Relaxed structures: CdZn3Te4

In CdZn3Te4, every Te atom was replaced by O, S or Se. Each began in the structure of CdZn3Te4, and the atoms and the lattice relaxed within its symmetry.

CdZn3Te4 (Pmm2), relaxed in r2SCAN:
{"group": "Pmm2", "cell": {"a": 4.39, "b": 8.812, "c": 6.23}, "sites": [["Cd", "1d", 0.5, 0.5, 0.9986], ["Te", "1a", 0, 0, 0.2422], ["Te", "1b", 0, 0.5, 0.2798], ["Te", "2h", 0.5, 0.2375, 0.7404], ["Zn", "1c", 0.5, 0, 0.9994], ["Zn", "2g", 0, 0.2416, 0.4996]]}

CdZn3O4 (Pmm2), relaxed in PBEsol:
{"group": "Pmm2", "cell": {"a": 3.282, "b": 6.643, "c": 4.662}, "sites": [["Cd", "1d", 0.5, 0.5, 0.9938], ["O", "1a", 0, 0, 0.2395], ["O", "1b", 0, 0.5, 0.3011], ["O", "2h", 0.5, 0.2289, 0.7338], ["Zn", "1c", 0.5, 0, 0.0008], ["Zn", "2g", 0, 0.2383, 0.4987]]}

CdZn3S4 (Pmm2), relaxed in r2SCAN:
{"group": "Pmm2", "cell": {"a": 3.877, "b": 7.805, "c": 5.521}, "sites": [["Cd", "1d", 0.5, 0.5, 0.9972], ["S", "1a", 0, 0, 0.2411], ["S", "1b", 0, 0.5, 0.2879], ["S", "2h", 0.5, 0.2343, 0.7378], ["Zn", "1c", 0.5, 0, 0.9994], ["Zn", "2g", 0, 0.2402, 0.4994]]}

CdZn3S4 (Pmm2), relaxed in PBEsol:
{"group": "Pmm2", "cell": {"a": 3.852, "b": 7.748, "c": 5.484}, "sites": [["Cd", "1d", 0.5, 0.5, 0.9972], ["S", "1a", 0, 0, 0.2414], ["S", "1b", 0, 0.5, 0.2868], ["S", "2h", 0.5, 0.2347, 0.738], ["Zn", "1c", 0.5, 0, 0.9998], ["Zn", "2g", 0, 0.2404, 0.4994]]}

CdZn3Se4 (Pmm2), relaxed in r2SCAN:
{"group": "Pmm2", "cell": {"a": 4.073, "b": 8.188, "c": 5.789}, "sites": [["Cd", "1d", 0.5, 0.5, 0.998], ["Se", "1a", 0, 0, 0.2415], ["Se", "1b", 0, 0.5, 0.2848], ["Se", "2h", 0.5, 0.2357, 0.7388], ["Zn", "1c", 0.5, 0, 0.9992], ["Zn", "2g", 0, 0.2407, 0.4995]]}

CdZn3Se4 (Pmm2), relaxed in PBEsol:
{"group": "Pmm2", "cell": {"a": 4.049, "b": 8.135, "c": 5.751}, "sites": [["Cd", "1d", 0.5, 0.5, 0.998], ["Se", "1a", 0, 0, 0.2417], ["Se", "1b", 0, 0.5, 0.2838], ["Se", "2h", 0.5, 0.236, 0.7389], ["Zn", "1c", 0.5, 0, 0.9996], ["Zn", "2g", 0, 0.2409, 0.4995]]}
